Relaxed structures: Hf2ZrCoCu2Al3

Films of Hf2ZrCoCu2Al3 with (010) faces were cut to different thicknesses. Each has the bulk's composition, and bare surfaces. Indices refer to the conventional cell of the ordered crystal (Amm2). On the hexagonal axes of the simpler crystal in which Zr and Hf aren't told apart, (010) is of the type {10-10}. The in-plane lattice was held at the bulk's, and all atoms relaxed.

Hf2ZrCoCu2Al3 (Amm2), relaxed in PBEsol:
{"group": "Amm2", "cell": {"a": 3.982, "b": 11.133, "c": 6.374}, "sites": [["Al", "2b", 0.5, 0, 0.0404], ["Al", "4e", 0.5, 0.1208, 0.6758], ["Co", "2a", 0, 0, 0.8013], ["Cu", "4e", 0.5, 0.1684, 0.2962], ["Hf", "4d", 0, 0.2031, 0], ["Zr", "2a", 0, 0, 0.3899]]}

The (010) surface of Hf2ZrCoCu2Al3 (Amm2), 5.6 Å film, relaxed in r2SCAN:
9
Lattice="4.009 0 0 0 6.4 0 0 0 17.5214" pbc="T T F"
Hf 0 3.228 6.659
Cu 2.005 1.327 6.97
Al 2.005 5.284 7.372
Zr 0 0.654 8.761
Al 2.005 2.981 8.761
Co 0 4.365 8.761
Al 2.005 5.284 10.15
Cu 2.005 1.327 10.552
Hf 0 3.228 10.863

The (010) surface of Hf2ZrCoCu2Al3 (Amm2), 5.6 Å film, relaxed in PBEsol:
9
Lattice="3.9819 0 0 0 6.3736 0 0 0 17.5214" pbc="T T F"
Hf 0 3.2 6.664
Cu 1.991 1.325 6.963
Al 1.991 5.27 7.372
Zr 0 0.674 8.761
Al 1.991 2.958 8.761
Co 0 4.342 8.761
Al 1.991 5.27 10.15
Cu 1.991 1.325 10.558
Hf 0 3.2 10.858

The (010) surface of Hf2ZrCoCu2Al3 (Amm2), 11.1 Å film, relaxed in r2SCAN:
18
Lattice="4.009 0 0 0 6.4 0 0 0 23.0877" pbc="T T F"
Hf 0 3.304 6.683
Cu 2.005 1.361 6.95
Al 2.005 5.297 7.383
Zr 0 0.671 8.726
Al 2.005 2.952 8.816
Co 0 4.401 8.762
Al 2.005 5.261 10.106
Cu 2.005 1.271 10.62
Hf 0 3.159 11.061
Hf 0 6.359 12.026
Cu 2.005 4.471 12.468
Al 2.005 2.061 12.982
Co 0 1.201 14.326
Al 2.005 6.152 14.272
Zr 0 3.871 14.362
Al 2.005 2.097 15.704
Cu 2.005 4.561 16.138
Hf 0 0.104 16.405

The (010) surface of Hf2ZrCoCu2Al3 (Amm2), 11.1 Å film, relaxed in PBEsol:
18
Lattice="3.9819 0 0 0 6.3736 0 0 0 23.0877" pbc="T T F"
Hf 0 3.274 6.697
Cu 1.991 1.352 6.959
Al 1.991 5.278 7.387
Zr 0 0.674 8.733
Al 1.991 2.931 8.83
Co 0 4.383 8.768
Al 1.991 5.246 10.108
Cu 1.991 1.269 10.63
Hf 0 3.155 11.063
Hf 0 6.342 12.025
Cu 1.991 4.456 12.458
Al 1.991 2.059 12.98
Co 0 1.196 14.32
Al 1.991 6.117 14.258
Zr 0 3.861 14.355
Al 1.991 2.091 15.701
Cu 1.991 4.539 16.129
Hf 0 0.087 16.39

The (010) surface of Hf2ZrCoCu2Al3 (Amm2), 16.7 Å film, relaxed in r2SCAN:
27
Lattice="4.009 0 0 0 6.4 0 0 0 28.6541" pbc="T T F"
Hf 0 3.314 6.676
Cu 2.005 1.375 6.939
Al 2.005 5.311 7.381
Zr 0 0.689 8.719
Al 2.005 2.964 8.811
Co 0 4.412 8.753
Al 2.005 5.279 10.1
Cu 2.005 1.284 10.617
Hf 0 3.162 11.046
Hf 0 6.383 12.049
Cu 2.005 4.475 12.456
Al 2.005 2.04 12.982
Co 0 1.244 14.327
Zr 0 3.876 14.327
Al 2.005 6.128 14.327
Al 2.005 2.04 15.672
Cu 2.005 4.475 16.198
Hf 0 6.383 16.605
Hf 0 3.162 17.608
Cu 2.005 1.284 18.037
Al 2.005 5.279 18.554
Al 2.005 2.964 19.843
Zr 0 0.689 19.935
Co 0 4.412 19.902
Al 2.005 5.311 21.273
Cu 2.005 1.375 21.715
Hf 0 3.314 21.978

The (010) surface of Hf2ZrCoCu2Al3 (Amm2), 16.7 Å film, relaxed in PBEsol:
27
Lattice="3.9819 0 0 0 6.3736 0 0 0 28.6541" pbc="T T F"
Hf 0 3.283 6.702
Cu 1.991 1.364 6.959
Al 1.991 5.29 7.394
Zr 0 0.69 8.736
Al 1.991 2.94 8.835
Co 0 4.391 8.77
Al 1.991 5.262 10.114
Cu 1.991 1.279 10.635
Hf 0 3.152 11.059
Hf 0 6.362 12.059
Cu 1.991 4.463 12.461
Al 1.991 2.041 12.984
Co 0 1.248 14.327
Zr 0 3.866 14.327
Al 1.991 6.099 14.327
Al 1.991 2.041 15.67
Cu 1.991 4.463 16.194
Hf 0 6.362 16.595
Hf 0 3.152 17.595
Cu 1.991 1.279 18.019
Al 1.991 5.262 18.54
Al 1.991 2.94 19.82
Zr 0 0.69 19.919
Co 0 4.391 19.884
Al 1.991 5.29 21.26
Cu 1.991 1.364 21.695
Hf 0 3.283 21.952

The (010) surface of Hf2ZrCoCu2Al3 (Amm2), 22.3 Å film, relaxed in r2SCAN:
36
Lattice="4.009 0 0 0 6.4 0 0 0 34.2204" pbc="T T F"
Hf 0 3.323 6.665
Cu 2.005 1.385 6.926
Al 2.005 5.321 7.369
Zr 0 0.7 8.707
Co 0 4.422 8.74
Al 2.005 2.974 8.799
Al 2.005 5.289 10.088
Cu 2.005 1.294 10.606
Hf 0 3.17 11.033
Hf 0 6.388 12.037
Cu 2.005 4.48 12.44
Al 2.005 2.044 12.974
Co 0 1.247 14.315
Zr 0 3.88 14.318
Al 2.005 6.13 14.318
Al 2.005 2.047 15.665
Cu 2.005 4.481 16.196
Hf 0 6.378 16.585
Hf 0 3.178 17.635
Cu 2.005 1.281 18.025
Al 2.005 5.247 18.555
Zr 0 0.68 19.902
Al 2.005 2.93 19.903
Co 0 4.447 19.906
Al 2.005 5.244 21.247
Cu 2.005 1.28 21.78
Hf 0 3.188 22.184
Hf 0 6.37 23.188
Cu 2.005 4.494 23.615
Al 2.005 2.089 24.133
Al 2.005 6.174 25.422
Co 0 1.222 25.481
Zr 0 3.9 25.514
Al 2.005 2.121 26.851
Cu 2.005 4.585 27.294
Hf 0 0.123 27.556

The (010) surface of Hf2ZrCoCu2Al3 (Amm2), 22.3 Å film, relaxed in PBEsol:
36
Lattice="3.9819 0 0 0 6.3736 0 0 0 34.2204" pbc="T T F"
Hf 0 3.29 6.702
Cu 1.991 1.372 6.958
Al 1.991 5.299 7.394
Zr 0 0.7 8.735
Al 1.991 2.949 8.834
Co 0 4.4 8.769
Al 1.991 5.27 10.113
Cu 1.991 1.288 10.635
Hf 0 3.159 11.057
Hf 0 6.366 12.058
Cu 1.991 4.466 12.457
Al 1.991 2.043 12.987
Co 0 1.249 14.328
Zr 0 3.868 14.329
Al 1.991 6.1 14.328
Al 1.991 2.047 15.675
Cu 1.991 4.467 16.198
Hf 0 6.354 16.588
Hf 0 3.167 17.632
Cu 1.991 1.28 18.022
Al 1.991 5.234 18.545
Zr 0 0.681 19.892
Al 1.991 2.913 19.892
Co 0 4.436 19.893
Al 1.991 5.23 21.233
Cu 1.991 1.279 21.764
Hf 0 3.179 22.162
Hf 0 6.346 23.163
Cu 1.991 4.474 23.585
Al 1.991 2.083 24.107
Al 1.991 6.136 25.386
Co 0 1.214 25.451
Zr 0 3.886 25.485
Al 1.991 2.112 26.826
Cu 1.991 4.559 27.262
Hf 0 0.103 27.518
